Relaxed structures: BN

A uniaxial stress strained BN along [0001]. Positive strain is tensile. The atoms and the rest of the lattice relaxed, so that the only stress is the imposed one.

BN (P63/mmc), -1.5% uniaxial strain along [0001], relaxed in rev-vdW-DF2 (VASP):
{"group": "P6_3/mmc", "cell": {"a": 2.51, "c": 6.449}, "sites": [["B", "2b", 0, 0, 0.25], ["N", "2d", "1/3", "2/3", 0.75]]}

BN (P63/mmc), -0.75% uniaxial strain along [0001], relaxed in rev-vdW-DF2 (VASP):
{"group": "P6_3/mmc", "cell": {"a": 2.51, "c": 6.498}, "sites": [["B", "2b", 0, 0, 0.25], ["N", "2d", "1/3", "2/3", 0.75]]}

BN (P63/mmc), +0.75% uniaxial strain along [0001], relaxed in rev-vdW-DF2 (VASP):
{"group": "P6_3/mmc", "cell": {"a": 2.51, "c": 6.597}, "sites": [["B", "2b", 0, 0, 0.25], ["N", "2d", "1/3", "2/3", 0.75]]}

BN (P63/mmc), +1.5% uniaxial strain along [0001], relaxed in rev-vdW-DF2 (VASP):
{"group": "P6_3/mmc", "cell": {"a": 2.51, "c": 6.646}, "sites": [["B", "2b", 0, 0, 0.25], ["N", "2d", "1/3", "2/3", 0.75]]}

BN (P63/mmc), +1.5% uniaxial strain along [0001], other dimensions held, relaxed in rev-vdW-DF2 (VASP):
{"group": "P6_3/mmc", "cell": {"a": 2.51, "c": 6.646}, "sites": [["B", "2b", 0, 0, 0.25], ["N", "2d", "1/3", "2/3", 0.75]]}
